Relaxed structures from a DFT study of interstitial Cr in Si3N4 (P63/m)

They can include metastable forms and reference structures, such as a clean host or a free molecule. Learned potentials proposed many of the starting structures, and made any amorphous part.

A periodic cell (CrN96Si72, charge -4), relaxed in r2SCAN:
169
Lattice="0 13.1731 0 11.4083 6.5866 0 -3.8028 6.5866 -11.6244" pbc="T T T"
N -2.441 8.513 -10.88
N 0.995 10.998 -10.894
N 3.789 10.99 -10.896
Si -2.183 11.614 -10.905
Si 5.388 11.659 -10.908
Si 2.395 12.019 -10.905
N -2.083 13.329 -10.867
N 5.176 13.382 -10.875
N 1.405 15.176 -10.875
Si 7.404 15.846 -10.9
Si -0.182 15.891 -10.892
N -2.793 17.597 -10.913
N 0.029 17.602 -10.872
N 4.834 17.579 -10.89
N 7.605 17.561 -10.862
Si 1.616 18.261 -10.898
Si -1.386 18.595 -10.901
Si 6.24 18.611 -10.907
N 1.445 19.979 -10.886
N 5.13 21.7 -10.911
Si 3.584 22.44 -10.901
N 6.239 11.194 -9.455
Si -2.348 14.314 -9.512
Si 6.028 21.276 -9.499
N 7.637 21.925 -9.471
Si 7.832 23.646 -9.476
N -1.402 6.375 -9.441
Si -1.589 8.097 -9.43
N 0.007 8.763 -9.436
N 2.776 8.788 -9.436
Si 0.205 10.481 -9.436
N -1.392 11.116 -9.411
N 2.38 12.966 -9.442
Si 5.191 14.335 -9.437
Si 2.219 14.693 -9.436
N 6.597 15.346 -9.437
N -0.998 15.406 -9.436
N 3.811 15.371 -9.419
Si 4.024 17.089 -9.444
N 2.445 17.8 -9.446
N 6.212 19.549 -9.441
Si 1.398 20.916 -9.424
Si -1.373 5.431 -7.992
N -2.421 8.539 -7.969
Si 3.613 9.273 -8.004
N 1.017 10.989 -7.982
N 3.818 10.991 -8.009
Si -2.196 11.647 -7.988
Si 5.411 11.654 -8.004
Si 2.418 12.01 -7.992
N -2.357 13.377 -8.015
N 5.23 13.379 -7.989
N 1.379 15.135 -7.986
Si 7.412 15.848 -7.986
Si -0.198 15.863 -7.986
N 0.015 17.575 -7.992
N 4.829 17.582 -7.987
N 7.613 17.566 -7.976
Si 1.609 18.245 -7.986
Si 6.232 18.604 -7.993
N 1.454 19.971 -7.974
N 5.198 21.736 -8.023
N 8.631 24.168 -8.008
N 2.809 8.821 -6.554
Si 7.833 10.498 -6.55
N 2.414 17.706 -6.568
Si 8.997 20.914 -6.568
Si 6.027 21.285 -6.566
N 7.619 21.958 -6.573
N -1.394 6.373 -6.543
Si 1.456 7.733 -6.477
Si -1.581 8.099 -6.491
N 0.028 8.751 -6.521
Si 0.218 10.473 -6.512
N -1.374 11.187 -6.526
N 6.251 11.214 -6.549
N 2.398 12.959 -6.544
Si 5.197 14.331 -6.537
Si 2.212 14.683 -6.533
N -1.012 15.353 -6.542
N 3.809 15.351 -6.536
N 6.576 15.369 -6.55
Si 4.01 17.072 -6.536
N 6.186 19.556 -6.543
N 0 4.389 -5.116
Si 1.618 5.031 -5.075
Si -1.366 5.438 -5.078
N 1.722 6.745 -5.122
N 5.213 8.592 -5.121
Si 3.624 9.302 -5.098
N 1.008 11.008 -5.075
N 3.833 11.014 -5.119
N 8.636 10.993 -5.1
Si 5.42 11.67 -5.09
Si 2.415 12.005 -5.083
N 5.247 13.388 -5.088
N 1.359 15.099 -5.091
N 8.931 15.111 -5.078
Si -0.206 15.847 -5.079
Si 7.387 15.855 -5.084
N 4.8 17.587 -5.083
N 7.59 17.578 -5.088
Si 9.191 18.247 -5.078
Si 6.2 18.609 -5.08
N 8.981 19.969 -5.117
N 2.349 4.434 -3.662
N 7.614 8.795 -3.663
N 2.865 8.864 -3.66
N -1.01 15.281 -3.652
N 6.512 15.417 -3.658
Si 8.972 20.908 -3.652
N 6.151 6.408 -3.643
Si 6.015 8.137 -3.645
N -0.13 8.823 -3.618
Si 0.184 10.442 -3.604
Si 7.847 10.511 -3.627
N 6.26 11.228 -3.639
N 2.42 12.953 -3.643
N 9.977 12.955 -3.642
Si 5.178 14.337 -3.634
Si 2.206 14.672 -3.631
N 3.79 15.339 -3.638
Si 3.959 17.07 -3.623
N 10.023 17.87 -3.628
Si 9.759 14.713 -3.526
Si 1.948 7.369 -3.398
Si -0.2 2.575 -2.178
N 0.017 4.221 -2.177
Si 1.565 5.261 -2.18
Si 6.129 5.47 -2.18
N 3.026 6.558 -2.182
Cr 0.115 7.266 -2.182
N 5.255 8.653 -2.184
Si 3.639 9.298 -2.183
N 1.016 11.021 -2.181
N 3.836 11.022 -2.182
N 8.657 10.985 -2.182
Si 5.42 11.674 -2.181
Si 2.418 12.01 -2.18
Si 10.174 11.958 -2.18
N 5.251 13.397 -2.177
N 1.355 15.01 -2.175
N 8.761 15.178 -2.181
Si 7.266 15.94 -2.18
N 4.827 17.5 -2.178
N 7.54 17.641 -2.18
Si 9.164 18.264 -2.181
N 8.966 19.991 -2.183
Si 1.948 7.368 -0.966
Si 0.186 10.443 -0.758
Si 9.76 14.713 -0.838
Si 3.959 3.896 -0.73
N 2.349 4.434 -0.695
N 6.151 6.407 -0.717
Si 8.972 7.735 -0.716
Si 6.014 8.136 -0.725
N 10.4 8.692 -0.702
N -0.131 8.825 -0.748
N 7.613 8.794 -0.702
N 2.864 8.865 -0.705
Si 7.846 10.512 -0.738
N 6.26 11.23 -0.724
N 2.419 12.954 -0.717
N 9.979 12.956 -0.718
Si 5.177 14.338 -0.717
Si 2.206 14.673 -0.718
N 3.79 15.34 -0.718
N 6.513 15.417 -0.702
N 10.024 17.871 -0.733

A periodic cell (CrN96Si72, charge -3, atomic moments summing to 0.8 μB), relaxed in r2SCAN:
169
Lattice="0 13.1731 0 11.4083 6.5866 0 -3.8028 6.5866 -11.6244" pbc="T T T"
N -2.446 8.519 -10.887
N 0.995 10.995 -10.896
N 3.784 10.994 -10.892
Si -2.188 11.612 -10.906
Si 5.386 11.656 -10.907
Si 2.391 12.023 -10.904
N -2.113 13.334 -10.898
N 5.183 13.379 -10.882
N 1.404 15.172 -10.879
Si 7.397 15.848 -10.905
Si -0.179 15.891 -10.891
N -2.794 17.581 -10.914
N 0.026 17.601 -10.874
N 4.831 17.589 -10.895
N 7.599 17.567 -10.872
Si 1.613 18.262 -10.895
Si -1.39 18.592 -10.902
Si 6.236 18.616 -10.908
N 1.437 19.98 -10.88
N 5.109 21.714 -10.874
Si 3.556 22.453 -10.885
N 6.235 11.191 -9.454
Si -2.356 14.315 -9.52
Si 6.023 21.279 -9.469
N 7.63 21.926 -9.477
Si 7.827 23.648 -9.471
N -1.412 6.373 -9.444
Si -1.599 8.095 -9.44
N -0.003 8.763 -9.433
N 2.76 8.789 -9.423
Si 0.201 10.481 -9.438
N -1.394 11.127 -9.418
N 2.377 12.967 -9.441
Si 5.188 14.333 -9.442
Si 2.217 14.695 -9.437
N 6.59 15.35 -9.445
N -1.001 15.398 -9.443
N 3.81 15.373 -9.427
Si 4.021 17.091 -9.445
N 2.442 17.802 -9.443
N 6.206 19.553 -9.442
Si 1.385 20.914 -9.414
Si -1.377 5.429 -7.994
N -2.431 8.542 -7.983
Si 3.602 9.273 -7.993
N 1.013 10.987 -7.983
N 3.811 10.989 -8.004
Si -2.201 11.649 -7.992
Si 5.405 11.653 -8.002
Si 2.413 12.01 -7.992
N -2.363 13.379 -8.024
N 5.223 13.378 -7.994
N 1.375 15.137 -7.988
Si -0.203 15.86 -7.99
Si 7.4 15.851 -7.995
N 0.01 17.574 -7.993
N 4.824 17.584 -7.988
N 7.608 17.568 -7.981
Si 1.603 18.244 -7.984
Si 6.227 18.605 -7.992
N 1.443 19.97 -7.96
N 5.189 21.738 -8.007
N 8.627 24.166 -8.007
N 6.56 15.374 -6.558
N 2.413 17.718 -6.562
Si 8.995 20.913 -6.571
Si 6.025 21.285 -6.555
N 7.617 21.958 -6.569
N -1.401 6.377 -6.543
Si 1.445 7.732 -6.465
Si -1.588 8.101 -6.52
N 0.019 8.752 -6.513
N 2.804 8.811 -6.541
Si 0.213 10.475 -6.517
Si 7.829 10.501 -6.548
N -1.378 11.187 -6.531
N 6.247 11.213 -6.548
N 2.388 12.958 -6.542
Si 5.185 14.329 -6.543
Si 2.204 14.682 -6.534
N -1.016 15.354 -6.545
N 3.8 15.352 -6.539
Si 4.007 17.072 -6.537
N 6.184 19.558 -6.542
N -0.006 4.394 -5.11
Si 1.614 5.027 -5.075
Si -1.369 5.442 -5.078
N 1.689 6.75 -5.087
N 5.21 8.588 -5.11
Si 3.626 9.303 -5.094
N 1.007 10.992 -5.075
N 3.829 11.014 -5.115
N 8.633 11.002 -5.095
Si 5.417 11.671 -5.09
Si 2.41 12.004 -5.083
N 5.241 13.389 -5.091
N 1.356 15.106 -5.092
N 8.909 15.125 -5.113
Si -0.211 15.848 -5.082
Si 7.359 15.869 -5.098
N 4.799 17.585 -5.082
N 7.585 17.581 -5.09
Si 9.188 18.245 -5.083
Si 6.196 18.613 -5.08
N 8.988 19.967 -5.117
N 2.348 4.439 -3.659
N 7.615 8.794 -3.659
N 2.864 8.869 -3.652
N -1.014 15.291 -3.652
N 6.527 15.402 -3.656
Si 8.975 20.907 -3.653
N 6.16 6.402 -3.637
Si 6.018 8.132 -3.638
N -0.149 8.8 -3.599
Si 0.187 10.435 -3.61
Si 7.842 10.511 -3.627
N 6.257 11.229 -3.638
N 2.404 12.951 -3.643
N 9.98 12.979 -3.637
Si 5.177 14.335 -3.635
Si 2.202 14.673 -3.634
Si 9.72 14.729 -3.616
N 3.79 15.339 -3.64
Si 3.961 17.068 -3.623
N 10.021 17.843 -3.632
Si 1.968 7.379 -3.389
Si -0.201 2.584 -2.181
N 0.016 4.239 -2.179
Si 1.577 5.239 -2.179
Si 6.145 5.453 -2.179
N 3.015 6.553 -2.18
Cr 0.102 7.302 -2.181
N 5.253 8.65 -2.182
Si 3.648 9.312 -2.181
N 1.014 10.998 -2.182
N 3.833 11.029 -2.181
N 8.653 10.997 -2.182
Si 5.42 11.679 -2.18
Si 2.41 12.009 -2.18
Si 10.162 11.96 -2.181
N 5.249 13.4 -2.175
N 1.355 15.023 -2.179
N 8.801 15.126 -2.181
Si 7.295 15.908 -2.179
N 4.828 17.501 -2.178
N 7.556 17.613 -2.179
Si 9.17 18.255 -2.182
N 8.976 19.982 -2.186
Si 1.969 7.378 -0.972
N -0.149 8.802 -0.764
Si 0.188 10.436 -0.753
Si 3.962 3.894 -0.731
N 2.348 4.439 -0.699
N 6.159 6.401 -0.721
Si 8.975 7.735 -0.721
Si 6.017 8.131 -0.725
N 10.396 8.703 -0.71
N 7.615 8.794 -0.708
N 2.864 8.869 -0.709
Si 7.841 10.512 -0.738
N 6.257 11.231 -0.723
N 2.404 12.952 -0.719
N 9.981 12.98 -0.725
Si 5.176 14.336 -0.713
Si 2.202 14.673 -0.722
Si 9.721 14.73 -0.747
N 3.789 15.339 -0.716
N 6.528 15.402 -0.702
N 10.022 17.844 -0.732

A periodic cell (CrN96Si72, charge -1, atomic moments summing to 2.7 μB), relaxed in r2SCAN:
169
Lattice="0 13.1731 0 11.4083 6.5866 0 -3.8028 6.5866 -11.6244" pbc="T T T"
N 5.503 22.105 -11.122
N -2.453 8.555 -10.91
N 3.8 10.855 -10.854
N 1.002 10.998 -10.889
Si 5.373 11.56 -10.906
Si -2.222 11.668 -10.898
Si 2.469 11.934 -10.881
N 5.201 13.333 -10.901
N -2.404 13.391 -10.898
N 1.392 15.139 -10.876
Si -0.19 15.844 -10.876
Si 7.378 15.865 -10.906
N -2.773 17.574 -10.896
N 0.014 17.565 -10.882
N 4.827 17.569 -10.904
N 7.589 17.587 -10.902
Si 1.593 18.265 -10.895
Si -1.379 18.599 -10.897
Si 6.207 18.637 -10.92
N 1.377 19.989 -10.874
Si 3.753 22.133 -10.852
Cr 3.859 20.125 -9.554
Si -1.64 8.105 -9.452
Si 5.186 14.296 -9.457
N 6.57 15.354 -9.457
N 6.053 19.585 -9.468
Si 5.86 21.418 -9.517
N -1.42 6.382 -9.447
N -0.071 8.803 -9.439
Si 0.19 10.514 -9.445
N -1.395 11.219 -9.443
N 6.244 11.226 -9.43
N 2.403 12.943 -9.447
Si -2.464 14.349 -9.442
Si 2.22 14.66 -9.438
N -1.026 15.341 -9.44
N 3.805 15.351 -9.443
Si 4.029 17.056 -9.443
N 2.466 17.851 -9.434
Si 1.285 20.935 -9.397
N 7.572 21.958 -9.421
Si 7.808 23.661 -9.443
N 2.683 8.751 -9.304
Si -1.381 5.426 -7.997
N -2.462 8.558 -7.999
N 1.002 11.01 -7.993
N 3.794 10.997 -7.955
Si -2.228 11.669 -7.992
Si 5.397 11.651 -7.984
Si 2.414 12.019 -7.987
N -2.416 13.39 -7.989
N 5.215 13.381 -7.985
N 1.381 15.139 -7.994
Si -0.211 15.835 -7.994
Si 7.369 15.869 -8.001
N 0.001 17.552 -7.997
N 4.827 17.567 -7.987
N 7.582 17.591 -8.004
Si 1.582 18.241 -7.971
Si 6.197 18.641 -7.999
N 1.344 19.953 -7.953
N 8.632 24.167 -7.99
Si 3.587 9.282 -7.926
N 5.216 21.86 -7.878
Si -1.598 8.107 -6.563
N -1.41 6.38 -6.548
Si 1.38 7.751 -6.512
N -0.006 8.787 -6.548
N 2.782 8.763 -6.472
Si 0.206 10.506 -6.543
Si 7.821 10.509 -6.536
N -1.382 11.209 -6.546
N 6.247 11.23 -6.524
N 2.391 12.973 -6.536
Si 5.185 14.333 -6.539
Si 2.213 14.693 -6.536
N -1.005 15.34 -6.536
N 3.801 15.372 -6.535
N 6.577 15.367 -6.542
Si 4.019 17.084 -6.53
N 2.435 17.793 -6.532
N 6.185 19.573 -6.531
Si 8.989 20.921 -6.534
Si 6.03 21.311 -6.495
N 7.626 21.968 -6.502
N 0.008 4.392 -5.094
Si 1.598 5.07 -5.078
Si -1.374 5.433 -5.093
N 1.418 6.792 -5.066
N 1.023 11.008 -5.096
N 3.815 10.985 -5.066
N 8.634 11.004 -5.083
Si 5.405 11.667 -5.077
Si 2.43 12.021 -5.088
N 5.218 13.391 -5.082
N 1.383 15.149 -5.083
N 8.98 15.146 -5.118
Si -0.202 15.848 -5.086
Si 7.397 15.854 -5.091
N 4.824 17.593 -5.08
N 7.608 17.571 -5.091
Si 9.2 18.246 -5.088
Si 6.228 18.615 -5.08
N 9.018 19.969 -5.083
N 5.194 8.562 -5.029
Si 3.611 9.264 -5.045
N 0.018 8.785 -3.671
Si 9.832 14.697 -3.679
N -1.011 2.18 -3.636
N 2.431 4.607 -3.629
N 6.212 6.377 -3.616
Si 1.401 7.748 -3.62
Si 6.033 8.101 -3.598
N 2.803 8.767 -3.596
N 7.618 8.791 -3.618
Si 0.225 10.504 -3.642
Si 7.824 10.506 -3.632
N 6.245 11.219 -3.624
N 2.411 12.975 -3.637
N 10.015 12.97 -3.648
Si 5.199 14.34 -3.626
Si 2.221 14.697 -3.631
N 3.812 15.375 -3.629
N 6.603 15.353 -3.638
Si 4.022 17.09 -3.624
N 10.049 17.798 -3.646
Si 8.993 20.922 -3.632
Si -0.21 2.674 -2.179
N 0.001 4.392 -2.183
Si 1.597 5.06 -2.176
Si 6.244 5.421 -2.162
N 1.445 6.782 -2.181
Si 3.626 9.261 -2.156
N 1.041 11.018 -2.201
N 3.823 10.979 -2.167
N 8.628 11.003 -2.176
Si 5.406 11.67 -2.174
Si 2.442 12.025 -2.185
Si 10.029 12.028 -2.188
N 5.208 13.386 -2.178
N 1.377 15.143 -2.18
N 9.018 15.157 -2.246
Si 7.423 15.845 -2.172
N 4.823 17.595 -2.172
N 7.63 17.566 -2.183
Si 9.219 18.25 -2.187
N 9.015 19.972 -2.189
N 5.203 8.547 -2.147
N 0.121 8.799 -0.846
N 10.009 13 -0.752
Si 9.935 14.749 -0.828
N 6.608 15.34 -0.754
N 10.087 17.858 -0.755
Si 4.016 3.912 -0.718
N 2.424 4.614 -0.719
N 6.221 6.351 -0.698
Si 1.444 7.74 -0.736
Si 8.989 7.717 -0.718
Si 6.029 8.075 -0.698
N 2.844 8.748 -0.706
N 7.613 8.773 -0.715
N 10.381 8.763 -0.73
Si 0.234 10.518 -0.744
Si 7.816 10.489 -0.729
N 6.24 11.222 -0.717
N 2.398 12.965 -0.724
Si 5.21 14.352 -0.724
Si 2.214 14.692 -0.726
N 3.803 15.37 -0.724

A periodic cell (CrN96Si72, charge +1, atomic moments summing to 4 μB), relaxed in r2SCAN:
169
Lattice="0 13.1731 0 11.4083 6.5866 0 -3.8028 6.5866 -11.6244" pbc="T T T"
N -2.434 8.553 -10.901
N 1.022 10.986 -10.895
N 3.8 10.981 -10.89
Si -2.207 11.658 -10.897
Si 5.398 11.653 -10.901
Si 2.415 12.019 -10.897
N -2.405 13.38 -10.895
N 5.218 13.374 -10.901
N 1.382 15.152 -10.895
Si -0.209 15.842 -10.897
Si 7.393 15.844 -10.901
N -2.784 17.591 -10.901
N -0.003 17.56 -10.89
N 4.823 17.58 -10.897
N 7.609 17.564 -10.89
Si 1.576 18.231 -10.914
Si -1.384 18.608 -10.901
Si 6.239 18.595 -10.915
N 1.405 19.965 -10.898
N 5.179 21.733 -10.898
Si 3.592 22.452 -10.915
Cr 3.803 19.759 -9.464
N -1.4 6.384 -9.446
Si -1.609 8.106 -9.447
N -0.021 8.797 -9.445
Si 0.203 10.513 -9.444
N -1.374 11.216 -9.444
N 6.228 11.192 -9.446
N 2.381 12.962 -9.444
Si -2.405 14.326 -9.444
Si 5.193 14.313 -9.447
Si 2.201 14.679 -9.443
N -1.008 15.34 -9.443
N 3.799 15.342 -9.446
N 6.579 15.356 -9.446
Si 4.035 17.03 -9.443
N 2.466 17.838 -9.445
N 6.133 19.562 -9.445
Si 1.323 20.923 -9.444
Si 6.05 21.325 -9.444
N 2.808 21.876 -9.445
N 7.63 21.965 -9.446
Si 7.824 23.686 -9.447
Si -1.383 5.434 -7.992
N -2.434 8.554 -7.993
Si 3.593 9.277 -7.975
N 1.022 10.987 -7.992
N 3.799 10.981 -7.999
Si -2.207 11.658 -7.99
Si 5.397 11.653 -7.992
Si 2.415 12.019 -7.99
N -2.405 13.381 -7.992
N 5.217 13.374 -7.993
N 1.382 15.151 -7.992
Si -0.208 15.841 -7.99
Si 7.393 15.845 -7.992
N -0.002 17.56 -7.998
N 4.825 17.578 -7.991
N 7.609 17.565 -7.999
Si 1.577 18.232 -7.975
Si 6.238 18.596 -7.975
N 1.402 19.965 -7.991
N 5.181 21.736 -7.991
N 8.624 24.177 -7.993
N -1.404 6.38 -6.541
Si 1.376 7.745 -6.528
Si -1.595 8.103 -6.54
N -0.003 8.781 -6.543
N 2.787 8.757 -6.537
Si 0.208 10.498 -6.536
Si 7.815 10.502 -6.54
N -1.374 11.206 -6.541
N 6.227 11.198 -6.541
N 2.389 12.966 -6.541
Si 5.187 14.327 -6.54
Si 2.212 14.691 -6.536
N -1.016 15.345 -6.54
N 3.804 15.367 -6.543
N 6.585 15.354 -6.541
Si 4.012 17.079 -6.528
N 2.43 17.795 -6.537
N 6.19 19.554 -6.537
Si 8.987 20.916 -6.536
Si 6.019 21.281 -6.528
N 7.606 21.957 -6.543
N 0.001 4.39 -5.089
Si 1.591 5.069 -5.078
Si -1.381 5.43 -5.088
N 1.411 6.794 -5.083
N 5.178 8.554 -5.082
Si 3.594 9.261 -5.078
N 1.018 10.994 -5.087
N 3.801 10.976 -5.089
N 8.623 10.998 -5.089
Si 5.393 11.654 -5.088
Si 2.419 12.016 -5.086
N 5.213 13.379 -5.089
N 1.377 15.144 -5.086
N 8.98 15.142 -5.089
Si -0.208 15.846 -5.085
Si 7.396 15.849 -5.088
N 4.819 17.584 -5.082
N 7.605 17.566 -5.089
Si 9.197 18.242 -5.086
Si 6.222 18.603 -5.078
N 9.013 19.967 -5.086
N -1.018 2.177 -3.634
N 2.427 4.618 -3.628
N 6.194 6.379 -3.628
Si 1.381 7.744 -3.628
Si 6.016 8.104 -3.628
N -0.001 8.782 -3.633
N 2.786 8.761 -3.628
N 7.606 8.783 -3.633
Si 0.208 10.499 -3.633
Si 7.814 10.499 -3.638
N 6.228 11.203 -3.635
N 2.394 12.966 -3.634
N 9.999 12.965 -3.636
Si 5.186 14.329 -3.638
Si 2.211 14.69 -3.633
Si 9.817 14.69 -3.638
N 3.803 15.367 -3.633
N 6.588 15.35 -3.636
Si 4.011 17.084 -3.628
N 10.031 17.789 -3.634
Si 8.988 20.916 -3.632
Si -0.209 2.675 -2.182
N -0.001 4.392 -2.176
Si 1.591 5.069 -2.176
Si 6.222 5.43 -2.176
N 1.407 6.794 -2.176
N 5.18 8.558 -2.176
Si 3.595 9.26 -2.176
N 1.018 10.998 -2.18
N 3.804 10.977 -2.176
N 8.621 10.999 -2.183
Si 5.393 11.655 -2.186
Si 2.421 12.017 -2.182
Si 10.026 12.016 -2.186
N 5.215 13.38 -2.183
N 1.374 15.142 -2.18
N 8.98 15.139 -2.183
Si 7.397 15.848 -2.187
N 4.82 17.581 -2.176
N 7.604 17.563 -2.176
Si 9.196 18.241 -2.182
N 9.016 19.965 -2.18
Si 4.011 3.91 -0.727
N 2.429 4.62 -0.722
N 6.192 6.38 -0.722
Si 1.381 7.744 -0.727
Si 8.99 7.74 -0.729
Si 6.016 8.104 -0.726
N 0 8.784 -0.723
N 2.787 8.759 -0.722
N 7.607 8.78 -0.723
N 10.388 8.767 -0.728
Si 0.209 10.502 -0.729
Si 7.815 10.492 -0.738
N 6.233 11.207 -0.727
N 2.398 12.966 -0.728
N 9.994 12.967 -0.727
Si 5.179 14.332 -0.738
Si 2.208 14.69 -0.729
Si 9.822 14.695 -0.738
N 6.589 15.345 -0.728
N 3.8 15.367 -0.723
N 10.03 17.785 -0.728

A periodic cell (CrN96Si72, charge +3, atomic moments summing to 2.6 μB), relaxed in r2SCAN:
169
Lattice="0 13.1731 0 11.4083 6.5866 0 -3.8028 6.5866 -11.6244" pbc="T T T"
N -2.438 8.548 -10.889
N 1.012 11 -10.911
N 3.798 10.972 -10.902
Si 5.381 11.648 -10.864
Si -2.214 11.659 -10.902
Si 2.419 12.013 -10.902
N -2.388 13.384 -10.911
N 5.225 13.375 -10.889
N 1.377 15.137 -10.911
Si -0.204 15.848 -10.902
Si 7.397 15.863 -10.864
N -2.786 17.598 -10.889
N 0.008 17.563 -10.902
N 4.823 17.576 -10.901
N 7.603 17.572 -10.902
Si 1.599 18.245 -10.893
Si -1.369 18.596 -10.864
Si 6.218 18.609 -10.893
N 1.402 19.968 -10.901
N 5.184 21.736 -10.901
Si 3.593 22.427 -10.893
N -0.001 8.781 -9.453
Si 0.206 10.497 -9.457
N -1.378 11.202 -9.456
N 2.396 12.966 -9.456
Si -2.421 14.333 -9.457
Si 2.215 14.69 -9.457
N -1.018 15.352 -9.456
N 3.804 15.369 -9.453
N 7.605 21.957 -9.453
N -1.408 6.382 -9.429
Si -1.59 8.105 -9.428
N 2.786 8.76 -9.445
N 6.231 11.202 -9.429
Si 5.184 14.331 -9.428
N 6.586 15.35 -9.429
Si 4.012 17.087 -9.443
N 2.43 17.792 -9.445
N 6.193 19.554 -9.445
Si 1.383 20.915 -9.443
Si 6.013 21.278 -9.443
Si 7.814 23.671 -9.428
Si -1.382 5.427 -7.979
N -2.425 8.558 -7.98
Si 3.593 9.26 -7.993
N 1.02 10.997 -8.007
N 3.801 10.978 -7.983
Si -2.213 11.655 -8.008
Si 5.391 11.657 -7.979
Si 2.422 12.016 -8.008
N -2.395 13.379 -8.007
N 5.21 13.381 -7.98
N 1.375 15.145 -8.007
Si -0.208 15.849 -8.008
Si 7.4 15.85 -7.979
N 0.001 17.563 -7.983
N 4.82 17.587 -7.991
N 7.607 17.566 -7.983
Si 1.593 18.242 -7.993
Si 6.223 18.605 -7.993
N 1.412 19.965 -7.991
N 5.176 21.728 -7.991
N 8.624 24.168 -7.98
Si 0.209 10.484 -6.572
Si 2.225 14.699 -6.572
Si 8.975 20.924 -6.572
N -1.414 6.377 -6.525
Si 1.388 7.738 -6.543
Si -1.588 8.101 -6.534
N 0.003 8.775 -6.534
N 2.783 8.77 -6.535
Si 7.81 10.499 -6.534
N -1.364 11.212 -6.547
N 6.229 11.21 -6.525
N 2.381 12.972 -6.547
Si 5.187 14.334 -6.534
N -1.016 15.336 -6.547
N 6.594 15.347 -6.525
N 3.808 15.375 -6.534
Si 4.013 17.093 -6.543
N 2.422 17.784 -6.535
N 6.204 19.552 -6.535
Si 6.007 21.275 -6.543
N 7.598 21.957 -6.534
N -0.011 4.371 -5.059
Si 1.588 5.058 -5.088
Si -1.388 5.424 -5.084
N 1.411 6.783 -5.084
N 5.169 8.56 -5.084
Si 3.586 9.269 -5.088
N 1.016 10.984 -5.104
N 3.792 10.997 -5.06
N 8.634 10.971 -5.073
Si 5.392 11.664 -5.084
Si 2.405 12.006 -5.126
N 5.184 13.384 -5.073
N 1.388 15.147 -5.104
N 8.999 15.165 -5.073
Si -0.191 15.839 -5.126
Si 7.405 15.845 -5.084
N 4.829 17.59 -5.085
N 7.629 17.565 -5.059
Si 9.196 18.262 -5.126
Si 6.234 18.606 -5.088
N 9.004 19.976 -5.104
Si 0.246 10.441 -3.67
Si 2.244 14.751 -3.67
Si 8.919 20.914 -3.67
N 2.414 4.582 -3.63
N 6.234 6.386 -3.63
Si 1.391 7.729 -3.64
Si 5.998 8.104 -3.64
N -0.003 8.77 -3.619
N 2.762 8.792 -3.629
N 7.596 8.791 -3.619
Si 7.807 10.517 -3.629
N 6.23 11.216 -3.629
N 2.186 12.978 -3.619
N 9.989 12.961 -3.629
Si 5.204 14.328 -3.629
Si 9.806 14.676 -3.629
N -0.923 15.161 -3.618
N 6.599 15.343 -3.629
N 3.815 15.373 -3.619
Si 4.02 17.1 -3.64
N 10.149 17.968 -3.618
Cr 0 13.174 -2.907
N 0.003 4.403 -2.193
Si 1.603 5.084 -2.183
Si 6.205 5.433 -2.183
N 1.42 6.799 -2.183
N 5.178 8.544 -2.183
Si 3.601 9.243 -2.183
N 3.813 10.969 -2.193
N 8.647 10.968 -2.182
N 0.924 11.186 -2.194
Si 5.411 11.656 -2.172
Si 10.018 12.032 -2.171
N 5.175 13.374 -2.182
N 1.26 14.965 -2.194
N 8.995 15.178 -2.182
Si 7.389 15.833 -2.171
N 4.81 17.59 -2.183
N 7.594 17.561 -2.193
N 9.223 19.955 -2.193
Si -0.245 2.732 -2.142
Si 2.49 12.02 -2.142
Si 9.165 18.182 -2.141
N 0.011 8.803 -0.752
N 7.617 8.763 -0.752
N 3.78 15.368 -0.752
Si 4.003 3.915 -0.728
N 2.409 4.595 -0.738
N 6.225 6.376 -0.738
Si 1.389 7.749 -0.728
Si 9.004 7.754 -0.686
Si 6.017 8.096 -0.727
N 2.775 8.79 -0.738
N 10.393 8.776 -0.707
Si 0.192 10.508 -0.686
Si 7.822 10.491 -0.723
N 6.24 11.2 -0.727
N 2.405 12.958 -0.707
N 9.998 12.977 -0.727
Si 5.174 14.327 -0.723
Si 2.213 14.671 -0.686
Si 9.821 14.702 -0.723
N 6.58 15.343 -0.727
N 10.02 17.786 -0.707
